Relaxed structures: V2TaMoS8

In V2TaMoS8, one S atom in 24 (site 4 of 4) was replaced by Cl, Sb or I. All runs used one cell of 36 atoms, in which the atoms and the lattice relaxed.

V2TaMoS8 (P-6m2), spin-polarized, relaxed in rVV10:
{"group": "P-6m2", "cell": {"a": 3.257, "c": 24.399}, "sites": [["Mo", "1a", 0, 0, 0], ["S", "2g", 0, 0, 0.1881], ["S", "2g", 0, 0, 0.3097], ["S", "2i", "2/3", "1/3", 0.064], ["S", "2i", "2/3", "1/3", 0.434], ["Ta", "1b", 0, 0, 0.5], ["V", "2i", "2/3", "1/3", 0.2489]]}

V2TaMoS8 (P-6m2), spin-polarized, relaxed in r2SCAN+D3(BJ) (doubtful):
{"group": "P-6m2", "cell": {"a": 3.213, "c": 24.288}, "sites": [["Mo", "1a", 0, 0, 0], ["S", "2g", 0, 0, 0.1888], ["S", "2g", 0, 0, 0.3096], ["S", "2i", "2/3", "1/3", 0.0633], ["S", "2i", "2/3", "1/3", 0.4346], ["Ta", "1b", 0, 0, 0.5], ["V", "2i", "2/3", "1/3", 0.2492]]}

V2TaMoS8 (P-6m2), spin-polarized, relaxed in HSE06+D3(BJ) (doubtful):
{"group": "P-6m2", "cell": {"a": 3.16, "c": 23.465}, "sites": [["Mo", "1a", 0, 0, 0], ["S", "2g", 0, 0, 0.1872], ["S", "2g", 0, 0, 0.3115], ["S", "2i", "2/3", "1/3", 0.0654], ["S", "2i", "2/3", "1/3", 0.4321], ["Ta", "1b", 0, 0, 0.5], ["V", "2i", "2/3", "1/3", 0.2493]]}

Cl substituting for S (site 4 of 4) in V2TaMoS8 (P-6m2), 1 in 24, spin-polarized, relaxed in rVV10:
{"group": "P31m", "cell": {"a": 5.631, "c": 24.441}, "sites": [["Cl", "1a", 0, 0, 0.5678], ["Mo", "3c", 0, 0.3333, 0.0004], ["S", "1a", 0, 0, 0.0643], ["S", "1a", 0, 0, 0.4345], ["S", "1a", 0, 0, 0.9364], ["S", "2b", "1/3", "2/3", 0.0643], ["S", "2b", "1/3", "2/3", 0.4324], ["S", "2b", "1/3", "2/3", 0.5649], ["S", "2b", "1/3", "2/3", 0.9364], ["S", "3c", 0, 0.3331, 0.3096], ["S", "3c", 0, 0.3333, 0.8124], ["S", "3c", 0, 0.3334, 0.1881], ["S", "3c", 0, 0.3335, 0.6909], ["Ta", "3c", 0, 0.3386, 0.4983], ["V", "1a", 0, 0, 0.2488], ["V", "1a", 0, 0, 0.7517], ["V", "2b", "1/3", "2/3", 0.2489], ["V", "2b", "1/3", "2/3", 0.7517]]}

Cl substituting for S (site 4 of 4) in V2TaMoS8 (P-6m2), 1 in 24, spin-polarized, relaxed in r2SCAN+D3(BJ):
{"group": "P31m", "cell": {"a": 5.556, "c": 24.324}, "sites": [["Cl", "1a", 0, 0, 0.4334], ["Mo", "3c", 0, 0.6667, 0.9995], ["S", "1a", 0, 0, 0.0629], ["S", "1a", 0, 0, 0.5651], ["S", "1a", 0, 0, 0.9362], ["S", "2b", "1/3", "2/3", 0.0629], ["S", "2b", "1/3", "2/3", 0.436], ["S", "2b", "1/3", "2/3", 0.5671], ["S", "2b", "1/3", "2/3", 0.9362], ["S", "3c", 0, 0.6666, 0.8109], ["S", "3c", 0, 0.6666, 0.3091], ["S", "3c", 0, 0.6666, 0.1884], ["S", "3c", 0, 0.6669, 0.6902], ["Ta", "3c", 0, 0.6617, 0.502], ["V", "1a", 0, 0, 0.2487], ["V", "1a", 0, 0, 0.7506], ["V", "2b", "1/3", "2/3", 0.2488], ["V", "2b", "1/3", "2/3", 0.7505]]}

Cl substituting for S (site 4 of 4) in V2TaMoS8 (P-6m2), 1 in 24, spin-polarized, relaxed in HSE06+D3(BJ):
{"group": "P31m", "cell": {"a": 5.464, "c": 23.501}, "sites": [["Cl", "1a", 0, 0, 0.5685], ["Mo", "3c", 0, "1/3", 0.0005], ["S", "1a", 0, 0, 0.0659], ["S", "1a", 0, 0, 0.4319], ["S", "1a", 0, 0, 0.9352], ["S", "2b", "1/3", "2/3", 0.0659], ["S", "2b", "1/3", "2/3", 0.4304], ["S", "2b", "1/3", "2/3", 0.5664], ["S", "2b", "1/3", "2/3", 0.9352], ["S", "3c", 0, 0.3331, 0.3118], ["S", "3c", 0, 0.3333, 0.8133], ["S", "3c", 0, 0.3334, 0.689], ["S", "3c", 0, 0.3334, 0.1876], ["Ta", "3c", 0, 0.3374, 0.4979], ["V", "1a", 0, 0, 0.2496], ["V", "1a", 0, 0, 0.7512], ["V", "2b", "1/3", "2/3", 0.2497], ["V", "2b", "1/3", "2/3", 0.7511]]}

Sb substituting for S (site 4 of 4) in V2TaMoS8 (P-6m2), 1 in 24, spin-polarized, relaxed in rVV10:
{"group": "P31m", "cell": {"a": 5.606, "c": 24.754}, "sites": [["Mo", "3c", 0, 0.3333, 0.001], ["S", "1a", 0, 0, 0.0643], ["S", "1a", 0, 0, 0.4291], ["S", "1a", 0, 0, 0.9377], ["S", "2b", "1/3", "2/3", 0.0643], ["S", "2b", "1/3", "2/3", 0.4275], ["S", "2b", "1/3", "2/3", 0.5595], ["S", "2b", "1/3", "2/3", 0.9377], ["S", "3c", 0, 0.3331, 0.3066], ["S", "3c", 0, 0.3335, 0.1865], ["S", "3c", 0, 0.3336, 0.6958], ["S", "3c", 0, 0.3345, 0.8153], ["Sb", "1a", 0, 0, 0.5915], ["Ta", "3c", 0, 0.3332, 0.4925], ["V", "1a", 0, 0, 0.2464], ["V", "1a", 0, 0, 0.756], ["V", "2b", "1/3", "2/3", 0.2465], ["V", "2b", "1/3", "2/3", 0.7554]]}

Sb substituting for S (site 4 of 4) in V2TaMoS8 (P-6m2), 1 in 24, spin-polarized, relaxed in r2SCAN+D3(BJ):
{"group": "P31m", "cell": {"a": 5.532, "c": 24.675}, "sites": [["Mo", "3c", 0, 0.3333, 0.0013], ["S", "1a", 0, 0, 0.0639], ["S", "1a", 0, 0, 0.4295], ["S", "1a", 0, 0, 0.9387], ["S", "2b", "1/3", "2/3", 0.0639], ["S", "2b", "1/3", "2/3", 0.4278], ["S", "2b", "1/3", "2/3", 0.5583], ["S", "2b", "1/3", "2/3", 0.9387], ["S", "3c", 0, 0.3331, 0.3066], ["S", "3c", 0, 0.3334, 0.1874], ["S", "3c", 0, 0.3337, 0.8151], ["S", "3c", 0, 0.3349, 0.6961], ["Sb", "1a", 0, 0, 0.5868], ["Ta", "3c", 0, 0.3335, 0.492], ["V", "1a", 0, 0, 0.2469], ["V", "1a", 0, 0, 0.7555], ["V", "2b", "1/3", "2/3", 0.2471], ["V", "2b", "1/3", "2/3", 0.7558]]}

Sb substituting for S (site 4 of 4) in V2TaMoS8 (P-6m2), 1 in 24, spin-polarized, relaxed in HSE06+D3(BJ) (doubtful):
{"group": "P31m", "cell": {"a": 5.424, "c": 23.89}, "sites": [["Mo", "3c", 0, 0.6667, 0.9986], ["S", "1a", 0, 0, 0.0632], ["S", "1a", 0, 0, 0.5738], ["S", "1a", 0, 0, 0.934], ["S", "2b", "1/3", "2/3", 0.0632], ["S", "2b", "1/3", "2/3", 0.4387], ["S", "2b", "1/3", "2/3", 0.5752], ["S", "2b", "1/3", "2/3", 0.934], ["S", "3c", 0, 0.6642, 0.3055], ["S", "3c", 0, 0.6662, 0.1832], ["S", "3c", 0, 0.6666, 0.8143], ["S", "3c", 0, 0.667, 0.6917], ["Sb", "1a", 0, 0, 0.4098], ["Ta", "3c", 0, 0.6665, 0.5085], ["V", "1a", 0, 0, 0.2446], ["V", "1a", 0, 0, 0.753], ["V", "2b", "1/3", "2/3", 0.244], ["V", "2b", "1/3", "2/3", 0.7529]]}

I substituting for S (site 4 of 4) in V2TaMoS8 (P-6m2), 1 in 24, spin-polarized, relaxed in rVV10:
{"group": "P31m", "cell": {"a": 5.655, "c": 24.784}, "sites": [["I", "1a", 0, 0, 0.5775], ["Mo", "3c", 0, 0.3333, 0.0021], ["S", "1a", 0, 0, 0.0649], ["S", "1a", 0, 0, 0.4297], ["S", "1a", 0, 0, 0.9391], ["S", "2b", "1/3", "2/3", 0.0649], ["S", "2b", "1/3", "2/3", 0.4264], ["S", "2b", "1/3", "2/3", 0.5563], ["S", "2b", "1/3", "2/3", 0.9391], ["S", "3c", 0, 0.3328, 0.817], ["S", "3c", 0, 0.3329, 0.3063], ["S", "3c", 0, 0.3335, 0.1868], ["S", "3c", 0, 0.3355, 0.6975], ["Ta", "3c", 0, 0.3394, 0.4914], ["V", "1a", 0, 0, 0.2464], ["V", "1a", 0, 0, 0.7571], ["V", "2b", "1/3", "2/3", 0.2466], ["V", "2b", "1/3", "2/3", 0.7576]]}

I substituting for S (site 4 of 4) in V2TaMoS8 (P-6m2), 1 in 24, spin-polarized, relaxed in r2SCAN+D3(BJ):
{"group": "P31m", "cell": {"a": 5.581, "c": 24.665}, "sites": [["I", "1a", 0, 0, 0.4242], ["Mo", "3c", 0, 0.6667, 0.9979], ["S", "1a", 0, 0, 0.0601], ["S", "1a", 0, 0, 0.5697], ["S", "1a", 0, 0, 0.9356], ["S", "2b", "1/3", "2/3", 0.0602], ["S", "2b", "1/3", "2/3", 0.4445], ["S", "2b", "1/3", "2/3", 0.5731], ["S", "2b", "1/3", "2/3", 0.9356], ["S", "3c", 0, 0.6645, 0.3026], ["S", "3c", 0, 0.6665, 0.8121], ["S", "3c", 0, 0.6671, 0.6934], ["S", "3c", 0, 0.6672, 0.1839], ["Ta", "3c", 0, 0.6604, 0.5088], ["V", "1a", 0, 0, 0.2436], ["V", "1a", 0, 0, 0.7528], ["V", "2b", "1/3", "2/3", 0.243], ["V", "2b", "1/3", "2/3", 0.7526]]}

I substituting for S (site 4 of 4) in V2TaMoS8 (P-6m2), 1 in 24, spin-polarized, relaxed in HSE06+D3(BJ) (doubtful):
{"group": "P31m", "cell": {"a": 5.493, "c": 23.776}, "sites": [["I", "1a", 0, 0, 0.4219], ["Mo", "3c", 0, 0.6667, 0.9981], ["S", "1a", 0, 0, 0.0624], ["S", "1a", 0, 0, 0.5723], ["S", "1a", 0, 0, 0.9337], ["S", "2b", "1/3", "2/3", 0.0625], ["S", "2b", "1/3", "2/3", 0.4411], ["S", "2b", "1/3", "2/3", 0.5749], ["S", "2b", "1/3", "2/3", 0.9337], ["S", "3c", 0, 0.6626, 0.3052], ["S", "3c", 0, 0.6665, 0.8135], ["S", "3c", 0, 0.667, 0.1828], ["S", "3c", 0, 0.6673, 0.6912], ["Ta", "3c", 0, 0.6613, 0.5082], ["V", "1a", 0, 0, 0.2445], ["V", "1a", 0, 0, 0.7524], ["V", "2b", "1/3", "2/3", 0.2436], ["V", "2b", "1/3", "2/3", 0.7522]]}
